Os4Pd5 (I4/mmm)

This crystal was derived from Ru4Pt5 (I4/mmm) by replacing Ru by Os, then replacing Pt by Pd.

How was it computed?
Structure relaxed by r2SCAN in a DFT program. Relaxed separately: the hybrid HSE06 and PBEsol.

Computing times, on virtual CPUs of a shared AMD EPYC server
Method | k-points | One run
r2SCAN | 9×9×9 | 86 s on 1 CPU
PBEsol | 9×9×9 | 54 s on 1 CPU
r2SCAN+rVV10 | 9×9×9 | 50 s on 2 CPUs
HSE06 | 9×9×9 | 48 s on 16 CPUs
One run is the wall time to compute the 9-atom cell from scratch, at fixed geometry with those k-points, plus any analysis of its bands, orbitals and charges, which differs between methods.

HSE06 tends to make a metal's bands too wide and its moments too large, so a GGA is often nearer to measurement. The density of states is a broadened average over interpolated bands, and can be 20% or more from the value at the Fermi level itself.

Where are the atoms?
The crystal is tetragonal (I4/mmm). Its primitive cell in POSCAR format:
Os4Pd5
1.0
-4.1342 4.1342 1.9125
4.1342 -4.1342 1.9125
4.1342 4.1342 -1.9125
Os Pd
4 5
Direct
0 0.3466 0.3466
0 0.6534 0.6534
0.3466 0 0.3466
0.6534 0 0.6534
0 0 0
0.3306 0.3306 0.6612
0.6694 0.6694 0.3388
0.3306 0.6694 0
0.6694 0.3306 0

What is known of its stability?
At 0 K, PBEsol finds no imaginary vibration at the zone centre. In r2SCAN it is unstable against its elements.

What does the calculation predict?
Property | Method and value
Formation energy (eV/atom) | r2SCAN gives 0.229, HSE06 gives 0.243, PBEsol gives 0.192
Volume per atom (Å³) | r2SCAN gives 14.53, HSE06 gives 14.37, PBEsol gives 14.28
Bulk modulus (GPa) | r2SCAN gives 261, PBEsol gives 278
Density of states at E_F (states/eV per atom) | r2SCAN gives 1.06, HSE06 gives 0.83, PBEsol gives 1.08
Shear modulus (GPa) | r2SCAN gives 120, PBEsol gives 130
Debye temperature from elasticity (K) | r2SCAN gives 368, PBEsol gives 382

It has no band gap in r2SCAN, and the states at the Fermi level are mainly Os d and Pd d. It has none in HSE06 either.